Relaxed structures: Co6Sn5Al

In Co6Sn5Al, the spins of the Co atoms were started parallel, alternating in sign from one plane of Co to the next, or absent. The atoms, the lattice and the sizes of the moments relaxed in each state.

Co6Sn5Al (Cmmm), spins ferromagnetic, relaxed in r2SCAN:
{"group": "Cmmm", "cell": {"a": 4.352, "b": 13.104, "c": 6.15}, "sites": [["Al", "2c", 0, 0.5, 0.5], ["Co", "4k", 0, 0, 0.2547], ["Co", "8n", 0, 0.3355, 0.2572], ["Sn", "2b", 0, 0.5, 0], ["Sn", "4i", 0, 0.1671, 0], ["Sn", "4j", 0, 0.1614, 0.5]]}

Co6Sn5Al (Cmmm), spins ferromagnetic, relaxed in PBEsol:
{"group": "Cmmm", "cell": {"a": 4.296, "b": 12.951, "c": 6.186}, "sites": [["Al", "2c", 0, 0.5, 0.5], ["Co", "4k", 0, 0, 0.2558], ["Co", "8n", 0, 0.3362, 0.2597], ["Sn", "2b", 0, 0.5, 0], ["Sn", "4i", 0, 0.1674, 0], ["Sn", "4j", 0, 0.1618, 0.5]]}

Co6Sn5Al (Cmmm), spins ferromagnetic, relaxed in HSE06 (doubtful: it relaxed to a cell whose proportions differ from the given one's by over 8%):
{"group": "Cmmm", "cell": {"a": 4.168, "b": 14.024, "c": 6.166}, "sites": [["Al", "2c", 0, 0.5, 0.5], ["Co", "4k", 0, 0, 0.26], ["Co", "8n", 0, 0.3364, 0.254], ["Sn", "2b", 0, 0.5, 0], ["Sn", "4i", 0, 0.1663, 0], ["Sn", "4j", 0, 0.1584, 0.5]]}

Co6Sn5Al (Cmmm), spins alternating (001) planes, relaxed in r2SCAN:
{"group": "Cmmm", "cell": {"a": 4.295, "b": 12.997, "c": 6.303}, "sites": [["Al", "2b", 0, 0.5, 0], ["Co", "4k", 0, 0, 0.2415], ["Co", "8n", 0, 0.3356, 0.2381], ["Sn", "2c", 0, 0.5, 0.5], ["Sn", "4i", 0, 0.1612, 0], ["Sn", "4j", 0, 0.1672, 0.5]]}

Co6Sn5Al (Cmmm), spins alternating (001) planes, relaxed in PBEsol:
{"group": "Cmmm", "cell": {"a": 4.252, "b": 12.821, "c": 6.298}, "sites": [["Al", "2c", 0, 0.5, 0.5], ["Co", "4k", 0, 0, 0.257], ["Co", "8n", 0, 0.3378, 0.2624], ["Sn", "2b", 0, 0.5, 0], ["Sn", "4i", 0, 0.1677, 0], ["Sn", "4j", 0, 0.1619, 0.5]]}

Co6Sn5Al (Cmmm), no spin, relaxed in r2SCAN:
{"group": "Cmmm", "cell": {"a": 4.229, "b": 12.99, "c": 6.265}, "sites": [["Al", "2c", 0, 0.5, 0.5], ["Co", "4k", 0, 0, 0.2574], ["Co", "8n", 0, 0.3431, 0.2602], ["Sn", "2b", 0, 0.5, 0], ["Sn", "4i", 0, 0.1681, 0], ["Sn", "4j", 0, 0.1627, 0.5]]}

Co6Sn5Al (Cmmm), no spin, relaxed in PBEsol:
{"group": "Cmmm", "cell": {"a": 4.26, "b": 12.947, "c": 6.191}, "sites": [["Al", "2c", 0, 0.5, 0.5], ["Co", "4k", 0, 0, 0.2551], ["Co", "8n", 0, 0.341, 0.2601], ["Sn", "2b", 0, 0.5, 0], ["Sn", "4i", 0, 0.1682, 0], ["Sn", "4j", 0, 0.1627, 0.5]]}

Co6Sn5Al (Cmmm), no spin, relaxed in HSE06:
{"group": "Cmmm", "cell": {"a": 4.119, "b": 13.153, "c": 6.284}, "sites": [["Al", "2c", 0, 0.5, 0.5], ["Co", "4k", 0, 0, 0.2649], ["Co", "8n", 0, 0.3509, 0.2573], ["Sn", "2b", 0, 0.5, 0], ["Sn", "4i", 0, 0.1678, 0], ["Sn", "4j", 0, 0.1637, 0.5]]}
